Relaxed structures: FeSi

The crystal structure of FeSi was changed from P213 to wurtzite, rocksalt or NiAs type. The composition was held, and the atoms and the lattice relaxed within each structure's symmetry.

FeSi (P63/mmc), started as wurtzite, spin-polarized, unstable to distortion according to a learned potential, relaxed in PBEsol (GPAW):
{"group": "P6_3/mmc", "cell": {"a": 3.932, "c": 4.511}, "sites": [["Fe", "2d", "1/3", "2/3", 0.75], ["Si", "2c", "1/3", "2/3", 0.25]]}

FeSi (P63/mmc), started as wurtzite, spin-polarized, unstable to distortion according to a learned potential, relaxed in LDA (VASP) (doubtful):
{"group": "P6_3/mmc", "cell": {"a": 3.834, "c": 4.423}, "sites": [["Fe", "2d", "1/3", "2/3", 0.75], ["Si", "2c", "1/3", "2/3", 0.25]]}

FeSi (P63/mmc), started as wurtzite, spin-polarized, unstable to distortion according to a learned potential, relaxed in PBE (SIESTA) (doubtful):
{"group": "P6_3/mmc", "cell": {"a": 4.017, "c": 4.577}, "sites": [["Fe", "2d", "1/3", "2/3", 0.75], ["Si", "2c", "1/3", "2/3", 0.25]]}

FeSi (Fm-3m), spin-polarized, not the ground state, unstable to distortion according to a learned potential, relaxed in PBEsol (GPAW):
{"group": "Fm-3m", "cell": {"a": 4.668}, "sites": [["Fe", "4a", 0, 0, 0], ["Si", "4b", 0, 0, 0.5]]}

FeSi (Fm-3m), spin-polarized, not the ground state, unstable to distortion according to a learned potential, relaxed in LDA (VASP) (doubtful):
{"group": "Fm-3m", "cell": {"a": 4.575}, "sites": [["Fe", "4a", 0, 0, 0], ["Si", "4b", 0, 0, 0.5]]}

FeSi (Fm-3m), spin-polarized, not the ground state, unstable to distortion according to a learned potential, relaxed in PBE (SIESTA):
{"group": "Fm-3m", "cell": {"a": 4.768}, "sites": [["Fe", "4a", 0, 0, 0], ["Si", "4b", 0, 0, 0.5]]}

FeSi (P63/mmc), started as NiAs type, spin-polarized, relaxed in PBEsol (GPAW):
{"group": "P6_3/mmc", "cell": {"a": 2.705, "c": 6.997}, "sites": [["Fe", "2a", 0, 0, 0], ["Si", "2c", "1/3", "2/3", 0.25]]}

FeSi (P63/mmc), started as NiAs type, spin-polarized, relaxed in LDA (VASP):
{"group": "P6_3/mmc", "cell": {"a": 2.685, "c": 6.902}, "sites": [["Fe", "2a", 0, 0, 0], ["Si", "2c", "1/3", "2/3", 0.25]]}
